Relaxed structures: Ta2W2MoC5

In Ta2W2MoC5 at 8 GPa, every Mo atom was replaced by Nb or Hf. Each began in the structure of Ta2W2MoC5, and the atoms and the lattice relaxed at 8 GPa within its symmetry.

Ta2W2MoC5 (C2), at 8 GPa, relaxed in PBEsol (VASP):
{"group": "C2", "cell": {"a": 6.354, "b": 5.064, "c": 6.497, "beta": 91.43}, "sites": [["C", "2b", 0, 0.5385, 0.5], ["C", "4c", 0.1006, 0.0339, 0.2933], ["C", "4c", 0.1971, 0.5299, 0.0963], ["Mo", "2a", 0, 0.1991, 0], ["Ta", "4c", 0.1997, 0.2008, 0.6025], ["W", "4c", 0.099, 0.6999, 0.8038]]}

Ta2W2NbC5 (C2), at 8 GPa, relaxed in PBEsol (VASP):
{"group": "C2", "cell": {"a": 6.387, "b": 5.105, "c": 6.538, "beta": 91.71}, "sites": [["C", "2b", 0, 0.5382, 0.5], ["C", "4c", 0.1034, 0.0319, 0.2987], ["C", "4c", 0.1945, 0.5328, 0.0972], ["Nb", "2a", 0, 0.1975, 0], ["Ta", "4c", 0.2006, 0.2007, 0.6013], ["W", "4c", 0.0989, 0.7001, 0.8023]]}

Ta2W2HfC5 (C2), at 8 GPa, relaxed in PBEsol (VASP):
{"group": "C2", "cell": {"a": 6.406, "b": 5.157, "c": 6.595, "beta": 91.84}, "sites": [["C", "2b", 0, 0.538, 0.5], ["C", "4c", 0.106, 0.028, 0.3049], ["C", "4c", 0.1884, 0.5393, 0.1003], ["Hf", "2a", 0, 0.1904, 0], ["Ta", "4c", 0.2023, 0.201, 0.5985], ["W", "4c", 0.0969, 0.7008, 0.7999]]}
